Crystal record: IrCo12Ga2Sn (P4/mmm)

The starting structure is that of Ni12Ga3Sn (P4/mmm), with Ni replaced by Co, and the Ga on one of its sites replaced by Ir.

VASP relaxed the atoms and the lattice in PBE, with PBE PAW potentials (Co, Ga_d, Sn_d, Ir), a 520 eV cutoff, Gaussian smearing of 0.1 eV and 7×7×2 k-points along the computed cell's own vectors. The spins are collinear and spin–orbit coupling is left out, so no moment has an orbital part. An atom's moment is the part within a sphere round it, so the atoms' moments needn't add up to the cell's. In a test, such moments on V to Ni lay typically 0.2 to 0.4 μB from measured ordered moments.

Computing times, on virtual CPUs of a shared Intel Xeon server
Method | k-points | Work | Runs | Total CPU time
PBE (VASP) | 7×7×2 | 1 cell of 16 atoms, relaxed | 5 | 3.7 h
A total includes any relaxation, mostly from another method's geometry, and further runs for band edges, spin states, other properties or references, whose cells and meshes can differ.

The PBE formation energy is against the pure elements, each relaxed by the same method, and has no fitted corrections. In a test on known compounds, such values lay typically 0.05 eV per atom from measured enthalpies, and over 0.18 in one case of ten. It doesn't show whether the crystal is stable against other compounds.

The crystal is tetragonal, P4/mmm (No. 123), with a = 3.659 Å, c = 14.277 Å. These and the sites are of the conventional cell, and the computed one has 16 atoms.

Element | Site | Position | Spin moment in PBE (μB)
Co | 1c | 1/2, 1/2, 0 | 0.90
Co | 2h | 1/2, 1/2, 0.2526 | 1.43
Co | 1d | 1/2, 1/2, 1/2 | 1.50
Co | 4i | 0, 1/2, 0.1346 | 1.14
Co | 4i | 0, 1/2, 0.3761 | 1.39
Ga | 2g | 0, 0, 0.2538 | −0.08
Sn | 1a | 0, 0, 0 | −0.08
Ir | 1b | 0, 0, 1/2 | 0.54

Net spin moment of the 16-atom cell: PBE gives 15.48 μB
Formation energy: PBE gives 0.019 eV/atom
Volume: PBE gives 11.95 Å³ per atom

In PBE the state given has parallel spins, and no gap or one of under 0.1 eV. Its spins started with sizes of 2.5 μB on Co. The crystal was first relaxed from a start with parallel spins, and two other patterns of signs were then tried at that geometry. Both ended with much the same moments as the first. An order that wasn't tried may lie lower. The relaxation kept the symmetry of the atoms and their starting spins. Any distortions of under 0.02 Å were then averaged out.